Relaxed structures: TaNb2N3

The outermost plane of N on both faces of a (10-10) film of TaNb2N3 was replaced by C, P or As. The film has 30 atoms in its cell. They relaxed, at the in-plane lattice that an earlier step gave it.

A (10-10) film of TaNb2N3, about 7 Å thick ({11-20} on the underlying hexagonal axes), relaxed in PBE:
30
Lattice="5.1229 0 0 0 8.6643 0 0 0 18.9433" pbc="T T F"
Ta 2.428 1.441 6.627
Nb 2.448 4.334 6.601
Nb 2.461 7.219 6.596
N 0.978 2.879 6.671
N 0.977 5.787 6.68
N 0.979 8.662 6.687
N 3.436 0 7.95
Nb 5.115 1.449 7.974
N 3.409 2.889 7.969
Nb 0.003 4.327 7.966
N 3.437 5.773 7.983
Ta 0.004 7.219 7.969
N 0.808 0 9.472
Nb 2.553 1.441 9.479
N 0.829 2.89 9.484
Ta 2.555 4.332 9.472
N 0.829 5.774 9.459
Nb 2.553 7.223 9.465
N 3.436 0 10.994
Ta 0.004 1.445 10.975
N 3.437 2.891 10.961
Nb 0.003 4.337 10.977
N 3.409 5.775 10.974
Nb 5.115 7.215 10.969
N 0.979 0.002 12.256
Nb 2.461 1.446 12.347
N 0.977 2.877 12.263
Nb 2.448 4.331 12.342
N 0.978 5.786 12.272
Ta 2.428 7.223 12.316

A (10-10) film of TaNb2N3, about 7 Å thick ({11-20} on the underlying hexagonal axes), with C for the outermost N, relaxed in PBE:
30
Lattice="5.1229 0 0 0 8.6643 0 0 0 18.7365" pbc="T T F"
Ta 2.431 1.442 6.491
C 0.983 2.895 6.542
Nb 2.45 4.338 6.458
Nb 2.456 7.215 6.464
C 0.98 5.78 6.556
C 0.983 8.654 6.556
Nb 0.001 1.449 7.867
N 3.398 2.891 7.89
Nb 0 4.33 7.869
N 3.422 5.776 7.902
Ta 0.003 7.218 7.882
N 3.424 8.662 7.876
N 0.82 0 9.368
Nb 2.555 1.44 9.368
N 0.842 2.892 9.377
Ta 2.553 4.332 9.368
N 0.842 5.772 9.36
Nb 2.555 7.224 9.369
N 3.422 2.889 10.835
N 3.398 5.774 10.847
N 3.424 0.002 10.861
Ta 0.003 1.446 10.855
Nb 0 4.334 10.867
Nb 0.001 7.216 10.87
C 0.983 0.01 12.18
C 0.98 2.884 12.181
C 0.983 5.77 12.195
Ta 2.431 7.223 12.246
Nb 2.456 1.45 12.272
Nb 2.45 4.326 12.279

A (10-10) film of TaNb2N3, about 7 Å thick ({11-20} on the underlying hexagonal axes), with P for the outermost N, relaxed in PBE:
30
Lattice="5.1229 0 0 0 8.6643 0 0 0 18.7365" pbc="T T F"
P 0.62 3.098 5.759
P 0.805 5.618 5.858
P 0.522 8.594 5.864
Nb 3.016 4.288 6.249
Nb 2.65 7.221 6.365
Ta 2.459 1.521 6.48
N 3.389 0.009 7.877
Nb 5.097 1.453 7.868
N 3.436 2.899 7.927
Nb 0.075 4.319 7.932
N 3.487 5.759 7.91
Ta 0.007 7.205 7.891
N 0.791 0 9.368
Nb 2.559 1.443 9.384
N 0.912 2.884 9.386
Ta 2.618 4.332 9.368
N 0.912 5.78 9.35
Nb 2.559 7.221 9.352
Ta 0.007 1.459 10.846
N 3.487 2.906 10.826
Nb 0.075 4.346 10.804
N 3.436 5.765 10.81
Nb 5.097 7.212 10.869
N 3.389 8.656 10.86
Ta 2.459 7.143 12.257
Nb 2.65 1.443 12.372
Nb 3.016 4.376 12.487
P 0.522 0.07 12.872
P 0.805 3.046 12.878
P 0.62 5.567 12.977

A (10-10) film of TaNb2N3, about 7 Å thick ({11-20} on the underlying hexagonal axes), with As for the outermost N, relaxed in PBE:
30
Lattice="5.1229 0 0 0 8.6643 0 0 0 18.7365" pbc="T T F"
As 0.395 2.978 5.517
As 0.701 5.725 5.645
As 0.336 8.581 5.558
Nb 3.004 4.273 6.282
Nb 2.874 7.262 6.316
Ta 2.439 1.47 6.533
N 3.435 0.013 7.901
Nb 5.113 1.449 7.893
N 3.446 2.887 7.934
Nb 0.111 4.311 7.903
N 3.517 5.764 7.893
Ta 0.068 7.222 7.885
N 0.945 5.771 9.339
Nb 2.601 7.221 9.332
N 0.857 0 9.368
Nb 2.601 1.443 9.405
N 0.945 2.893 9.398
Ta 2.649 4.332 9.368
N 3.517 2.9 10.843
Nb 0.111 4.353 10.834
N 3.446 5.777 10.802
Nb 5.113 7.216 10.843
N 3.435 8.652 10.836
Ta 0.068 1.443 10.851
Ta 2.439 7.195 12.203
Nb 2.874 1.402 12.421
Nb 3.004 4.392 12.455
As 0.701 2.94 13.091
As 0.336 0.083 13.179
As 0.395 5.686 13.22
